Relaxed structures: Pt3Pd2

The outermost plane of Pd on both faces of a (110) film of Pt3Pd2 was replaced by Ni, Cu or Au. The film has 20 atoms in its cell. They relaxed, at the in-plane lattice that an earlier step gave it.

A (110) film of Pt3Pd2, about 8 Å thick ({100} on the underlying cubic axes), relaxed in PBEsol:
20
Lattice="3.9003 0 0 -1.9501 9.7307 0 0 0 18.8365" pbc="T T F"
Pd 0 1.963 6.478
Pd 1.95 7.768 6.478
Pt 1.95 0 6.603
Pt 1.95 3.918 6.591
Pt 0 5.812 6.591
Pd 1.95 1.936 8.438
Pd 0 7.795 8.438
Pt 0 0 8.451
Pt 0 3.86 8.47
Pt 1.95 5.871 8.47
Pt 1.95 0 10.385
Pd 0 1.936 10.398
Pt 1.95 3.86 10.367
Pt 0 5.871 10.367
Pd 1.95 7.795 10.398
Pt 0 0 12.234
Pt 0 3.918 12.246
Pt 1.95 5.812 12.246
Pd 1.95 1.963 12.359
Pd 0 7.768 12.359

A (110) film of Pt3Pd2, about 8 Å thick ({100} on the underlying cubic axes), relaxed in r2SCAN:
20
Lattice="3.9003 0 0 -1.9501 9.7307 0 0 0 18.8365" pbc="T T F"
Pd 0 1.97 6.403
Pd 1.95 7.761 6.403
Pt 1.95 0 6.564
Pt 1.95 3.923 6.552
Pt 0 5.807 6.552
Pt 0 0 8.438
Pd 1.95 1.934 8.417
Pd 0 7.797 8.417
Pt 0 3.854 8.46
Pt 1.95 5.877 8.46
Pt 1.95 0 10.398
Pd 0 1.934 10.42
Pt 1.95 3.854 10.376
Pt 0 5.877 10.376
Pd 1.95 7.797 10.42
Pt 0 0 12.273
Pt 0 3.923 12.284
Pt 1.95 5.807 12.284
Pd 1.95 1.97 12.434
Pd 0 7.761 12.434

A (110) film of Pt3Pd2, about 8 Å thick ({100} on the underlying cubic axes), with Ni for the outermost Pd, spin-polarized, relaxed in PBEsol:
20
Lattice="3.9003 0 0 -1.9501 9.7307 0 0 0 18.8837" pbc="T T F"
Pt 1.95 0 6.633
Pt 1.95 3.878 6.616
Pt 0 5.853 6.616
Ni 0 1.942 6.747
Ni 1.95 7.789 6.747
Pt 0 0 8.459
Pd 1.95 1.933 8.461
Pt 0 3.862 8.476
Pt 1.95 5.868 8.476
Pd 0 7.798 8.461
Pt 1.95 0 10.424
Pd 0 1.933 10.423
Pt 1.95 3.862 10.408
Pt 0 5.868 10.408
Pd 1.95 7.798 10.423
Ni 1.95 1.942 12.137
Ni 0 7.789 12.137
Pt 0 0 12.251
Pt 0 3.878 12.268
Pt 1.95 5.853 12.268

A (110) film of Pt3Pd2, about 8 Å thick ({100} on the underlying cubic axes), with Ni for the outermost Pd, spin-polarized, relaxed in r2SCAN (doubtful):
20
Lattice="3.9003 0 0 -1.9501 9.7307 0 0 0 18.8837" pbc="T T F"
Pt 1.95 0 6.551
Pt 1.95 3.887 6.567
Pt 0 5.844 6.567
Ni 0 1.913 6.667
Ni 1.95 7.818 6.667
Pt 0 0 8.393
Pd 1.95 1.92 8.446
Pd 0 7.81 8.446
Pt 0 3.863 8.459
Pt 1.95 5.868 8.459
Pd 0 1.92 10.438
Pt 1.95 3.863 10.425
Pt 0 5.868 10.425
Pd 1.95 7.81 10.438
Pt 1.95 0 10.49
Ni 1.95 1.913 12.216
Ni 0 7.818 12.216
Pt 0 0 12.333
Pt 0 3.887 12.316
Pt 1.95 5.844 12.316

A (110) film of Pt3Pd2, about 8 Å thick ({100} on the underlying cubic axes), with Cu for the outermost Pd, relaxed in PBEsol:
20
Lattice="3.9003 0 0 -1.9501 9.7307 0 0 0 18.8837" pbc="T T F"
Pt 1.95 0 6.635
Pt 1.95 3.902 6.625
Pt 0 5.829 6.625
Cu 0 1.955 6.654
Cu 1.95 7.775 6.654
Pd 1.95 1.934 8.449
Pd 0 7.797 8.449
Pt 0 0 8.471
Pt 0 3.859 8.484
Pt 1.95 5.872 8.484
Pt 1.95 0 10.413
Pd 0 1.934 10.435
Pt 1.95 3.859 10.4
Pt 0 5.872 10.4
Pd 1.95 7.797 10.435
Pt 0 0 12.249
Cu 1.95 1.955 12.23
Cu 0 7.775 12.23
Pt 0 3.902 12.259
Pt 1.95 5.829 12.259

A (110) film of Pt3Pd2, about 8 Å thick ({100} on the underlying cubic axes), with Cu for the outermost Pd, relaxed in r2SCAN:
20
Lattice="3.9003 0 0 -1.9501 9.7307 0 0 0 18.8837" pbc="T T F"
Pt 1.95 0 6.591
Cu 0 1.959 6.609
Pt 1.95 3.899 6.585
Pt 0 5.832 6.585
Cu 1.95 7.771 6.609
Pd 1.95 1.931 8.429
Pd 0 7.8 8.429
Pt 0 0 8.457
Pt 0 3.857 8.472
Pt 1.95 5.874 8.472
Pt 1.95 0 10.427
Pt 1.95 3.857 10.412
Pt 0 5.874 10.412
Pd 0 1.931 10.455
Pd 1.95 7.8 10.455
Pt 0 0 12.293
Cu 1.95 1.959 12.275
Pt 0 3.899 12.298
Pt 1.95 5.832 12.298
Cu 0 7.771 12.275

A (110) film of Pt3Pd2, about 8 Å thick ({100} on the underlying cubic axes), with Au for the outermost Pd, relaxed in PBEsol:
20
Lattice="3.9003 0 0 -1.9501 9.7307 0 0 0 18.8837" pbc="T T F"
Au 0 1.961 6.355
Au 1.95 7.77 6.355
Pt 1.95 0 6.58
Pt 1.95 3.926 6.595
Pt 0 5.804 6.595
Pd 1.95 1.931 8.442
Pd 0 7.8 8.442
Pt 0 0 8.48
Pt 0 3.863 8.493
Pt 1.95 5.868 8.493
Pt 1.95 0 10.403
Pd 0 1.931 10.442
Pt 1.95 3.863 10.391
Pt 0 5.868 10.391
Pd 1.95 7.8 10.442
Pt 0 0 12.304
Pt 0 3.926 12.289
Pt 1.95 5.804 12.289
Au 1.95 1.961 12.529
Au 0 7.77 12.529

A (110) film of Pt3Pd2, about 8 Å thick ({100} on the underlying cubic axes), with Au for the outermost Pd, relaxed in r2SCAN:
20
Lattice="3.9003 0 0 -1.9501 9.7307 0 0 0 18.8837" pbc="T T F"
Au 0 1.964 6.279
Au 1.95 7.767 6.279
Pt 1.95 0 6.533
Pt 1.95 3.928 6.554
Pt 0 5.803 6.554
Pd 1.95 1.928 8.419
Pd 0 7.803 8.419
Pt 0 0 8.47
Pt 0 3.859 8.483
Pt 1.95 5.872 8.483
Pt 1.95 0 10.414
Pt 1.95 3.859 10.401
Pt 0 5.872 10.401
Pd 0 1.928 10.465
Pd 1.95 7.803 10.465
Pt 0 3.928 12.33
Pt 1.95 5.803 12.33
Pt 0 0 12.351
Au 1.95 1.964 12.605
Au 0 7.767 12.605
